Li5Zr2Co3O10 (P1)

The starting structure is that of Li5Fe3Sn2O10 (P-1), with Fe replaced by Co, and Sn replaced by Zr.

Method
VASP relaxed the atoms and the lattice in PBE+U, with PBE PAW potentials (Li_sv, O, Co, Zr_sv), a 520 eV cutoff, Gaussian smearing of 0.05 eV, U = 3.32 eV on Co d and 5×5×3 k-points along the computed cell's own vectors. r2SCAN was run once at that geometry, with no U, from the same starting spins. The spins are collinear and spin–orbit coupling is left out, so no moment has an orbital part. An atom's moment is the part within a sphere round it, so the atoms' moments needn't add up to the cell's. In a test, such moments on V to Ni lay typically 0.2 to 0.4 μB from measured ordered moments. In a test, a search of spin orders like the one below ended with antiparallel spins for three in four known antiferromagnets, and with parallel ones for seven in eight ferromagnets.

Computing times, on virtual CPUs of a shared server
Method | k-points | Work | Runs | Total CPU time
PBE+U (VASP) | 5×5×3 | 1 cell of 20 atoms, relaxed | 27 | 23 h
r2SCAN (VASP) | 5×5×3 | 1 cell of 20 atoms, fixed geometry | 1 | 5.8 h
A total includes any relaxation, mostly from another method's geometry, and further runs for band edges, spin states, other properties or references, whose cells and meshes can differ.

The relaxed crystal lies within 0.1 Å of the higher symmetry P-1. In a test of crystals so near a higher symmetry, about one in twenty had stopped over 1 meV per atom short of its minimum. The PBE+U formation energy is against the pure elements, each relaxed by the same method but with no U on Co. It includes the fitted corrections of Wang et al. (2021) that the Materials Project uses: −0.687 eV for each O and −1.638 eV for each Co. In a test on known compounds, such values lay typically 0.05 eV per atom from measured enthalpies, and over 0.18 in one case of ten. It doesn't show whether the crystal is stable against other compounds.

Structure
The crystal is triclinic, P1 (No. 1), with a = 5.204 Å, b = 5.312 Å, c = 8.039 Å, α = 71.9°, β = 71.7°, γ = 81.3°. These and the sites are of the conventional cell, and the computed one has 20 atoms.

Element | Site | Position | Spin moment in PBE+U (μB) | Spin moment in r2SCAN (μB)
Li | 1a | 0.5166, 0.7581, 0.4063 | 0.00 | 0.00
Li | 1a | 0.5033, 0.5675, 0.8083 | 0.00 | 0.00
Li | 1a | 0.9993, 0.4999, 0.5006 | 0.00 | 0.00
Li | 1a | 0.4975, 0.4346, 0.1910 | 0.00 | 0.00
Li | 1a | 0.4825, 0.2388, 0.5974 | 0.00 | 0.00
O | 1a | 0.2469, 0.9536, 0.8552 | 0.08 | 0.08
O | 1a | 0.7530, 0.6585, 0.9480 | 0.07 | 0.06
O | 1a | 0.7800, 0.8497, 0.5390 | 0.01 | 0.01
O | 1a | 0.2683, 0.7871, 0.2207 | 0.14 | 0.15
O | 1a | 0.2390, 0.5511, 0.6580 | 0.05 | 0.07
O | 1a | 0.7594, 0.4489, 0.3424 | −0.03 | −0.05
O | 1a | 0.7297, 0.2132, 0.7765 | 0.21 | 0.24
O | 1a | 0.2200, 0.1496, 0.4604 | 0.01 | 0.01
O | 1a | 0.2487, 0.3410, 0.0524 | 0.11 | 0.11
O | 1a | 0.7561, 0.0473, 0.1425 | 0.08 | 0.09
Co | 1a | 0.4999, 0.0020, 0.0008 | 3.07 | 2.99
Co | 1a | 0.0012, 0.3006, 0.8959 | 2.71 | 2.71
Co | 1a | 0.0001, 0.6970, 0.1028 | −2.66 | −2.59
Zr | 1a | 0.0164, 0.8857, 0.7021 | 0.01 | 0.00
Zr | 1a | 0.9821, 0.1158, 0.2996 | 0.01 | 0.01

Results
Property | Method and value
Net spin moment of the 20-atom cell | PBE+U gives 4.00 μB, r2SCAN gives 4.00 μB
Formation energy | PBE+U gives −2.423 eV/atom
Volume | PBE+U gives 10.01 Å³ per atom

In PBE+U the state given has antiparallel spins that don't cancel, and a gap at the computed k-points. Its spins started with sizes of 4 μB on Co. The crystal was first relaxed from a start with parallel spins, and two other patterns of signs were then tried at that geometry. The lower lay 32 meV per atom of Co below the first state, so it was relaxed in its turn and is the one given. The first had parallel spins, with a net moment of 10.00 μB for this cell. An order that wasn't tried may lie lower. The same was done from low starting moments on Co, which ended 47 meV per atom higher, with up to 1.0 μB on Co. The relaxation kept the symmetry of the atoms and their starting spins. Any distortions of under 0.02 Å were then averaged out. The crystal started in the space group P-1 and ended in P1. That change may belong to this one state at 0 K, and need not be seen in a sample.